Relaxed structures: Nb3W3Co6Ag

Shear strain was applied to Nb3W3Co6Ag between [010] and [001]. The strain is the decrease of the right angle between them, in hundredths of a radian. Indices refer to the conventional cell of the ordered crystal (Cm). On the hexagonal axes of the simpler crystal in which Co and Ag aren't told apart, [010] is of the type <11-20>. Only the atoms relaxed in the strained cells.

Nb3W3Co6Ag (Cm), relaxed in r2SCAN:
{"group": "Cm", "cell": {"a": 8.379, "b": 4.85, "c": 9.099, "beta": 107.94}, "sites": [["Ag", "2a", 0.4026, 0.5, 0.2168], ["Co", "2a", 0.0261, 0, 0.9967], ["Co", "2a", 0.0883, 0, 0.7616], ["Co", "4b", 0.1617, 0.2459, 0.2411], ["Co", "4b", 0.342, 0.2538, 0.7723], ["Nb", "2a", 0.1328, 0.5, 0.9482], ["Nb", "2a", 0.3326, 0, 0.0305], ["Nb", "2a", 0.3357, 0.5, 0.5062], ["W", "2a", 0.049, 0.5, 0.6457], ["W", "2a", 0.1696, 0, 0.5059], ["W", "2a", 0.456, 0, 0.3616]]}

Nb3W3Co6Ag (Cm), +2.25% shear strain between [010] and [001], relaxed in r2SCAN:
13
Lattice="-2.4101 1.2655 -3.9855 2.4393 1.32 -3.9855 -0.1024 -9.0985 -0.003" pbc="T T T"
Co 0.018 2.489 -7.765
Co -0.016 0.188 -7.267
W -0.014 -2.349 -6.62
Nb -0.079 -7.096 -5.323
Co -1.241 -0.394 -5.246
Co 1.22 -0.348 -5.246
W -0.062 -4.402 -4.337
W -0.025 -2.057 -3.596
Nb 0.003 0.478 -2.927
Co -1.28 -6.061 -2.72
Co 1.185 -5.999 -2.679
Nb -0.041 -4.067 -1.311
Ag -0.079 -6.874 -0.779

Nb3W3Co6Ag (Cm), +2.25% shear strain between [010] and [001], relaxed in PBEsol:
13
Lattice="-2.3967 1.2614 -3.9688 2.4257 1.3157 -3.9689 -0.1019 -9.0584 0.0005" pbc="T T T"
Co 0.017 2.481 -7.744
Co -0.015 0.193 -7.233
W -0.016 -2.336 -6.59
Nb -0.076 -7.062 -5.286
Co -1.232 -0.391 -5.225
Co 1.211 -0.348 -5.224
W -0.06 -4.384 -4.323
W -0.024 -2.044 -3.58
Nb 0.005 0.483 -2.906
Co -1.271 -6.037 -2.704
Co 1.171 -5.977 -2.67
Nb -0.042 -4.051 -1.306
Ag -0.075 -6.839 -0.77

Nb3W3Co6Ag (Cm), +4.5% shear strain between [010] and [001], relaxed in r2SCAN:
13
Lattice="-2.3956 1.2382 -3.9855 2.4538 1.3472 -3.9855 -0.2049 -9.0985 -0.003" pbc="T T T"
Co 0.035 2.489 -7.767
Co -0.031 0.187 -7.267
W -0.029 -2.349 -6.619
Nb -0.158 -7.096 -5.323
Co -1.252 -0.416 -5.247
Co 1.209 -0.326 -5.247
W -0.125 -4.404 -4.332
W -0.051 -2.058 -3.595
Nb 0.006 0.477 -2.928
Co -1.326 -6.091 -2.743
Co 1.14 -5.968 -2.658
Nb -0.082 -4.065 -1.31
Ag -0.159 -6.873 -0.781

Nb3W3Co6Ag (Cm), +4.5% shear strain between [010] and [001], relaxed in PBEsol:
13
Lattice="-2.3822 1.2343 -3.9688 2.4402 1.3428 -3.9689 -0.2038 -9.0584 0.0005" pbc="T T T"
Co 0.032 2.482 -7.748
Co -0.029 0.193 -7.232
W -0.032 -2.337 -6.588
Nb -0.153 -7.061 -5.285
Co -1.243 -0.412 -5.226
Co 1.2 -0.328 -5.225
W -0.121 -4.385 -4.319
W -0.049 -2.045 -3.579
Nb 0.009 0.483 -2.905
Co -1.32 -6.066 -2.724
Co 1.124 -5.948 -2.652
Nb -0.083 -4.049 -1.305
Ag -0.152 -6.837 -0.771

Nb3W3Co6Ag (Cm), +6.75% shear strain between [010] and [001], relaxed in r2SCAN:
13
Lattice="-2.381 1.2109 -3.9856 2.4684 1.3745 -3.9855 -0.3074 -9.0985 -0.003" pbc="T T T"
Co 0.049 2.49 -7.772
Co -0.046 0.186 -7.265
W -0.044 -2.35 -6.616
Nb -0.237 -7.096 -5.324
Co -1.263 -0.438 -5.247
Co 1.197 -0.304 -5.247
W -0.186 -4.407 -4.325
W -0.077 -2.06 -3.593
Nb 0.009 0.476 -2.928
Co -1.371 -6.12 -2.767
Co 1.097 -5.937 -2.639
Nb -0.122 -4.061 -1.308
Ag -0.238 -6.871 -0.783

Nb3W3Co6Ag (Cm), +6.75% shear strain between [010] and [001], relaxed in PBEsol:
13
Lattice="-2.3677 1.2071 -3.9688 2.4547 1.3699 -3.9689 -0.3056 -9.0584 0.0005" pbc="T T T"
Co 0.044 2.482 -7.754
Co -0.044 0.192 -7.231
W -0.048 -2.337 -6.586
Nb -0.229 -7.061 -5.286
Co -1.254 -0.432 -5.226
Co 1.189 -0.309 -5.226
W -0.181 -4.387 -4.313
W -0.074 -2.046 -3.578
Nb 0.013 0.481 -2.905
Co -1.367 -6.095 -2.744
Co 1.078 -5.917 -2.635
Nb -0.124 -4.046 -1.304
Ag -0.228 -6.835 -0.773
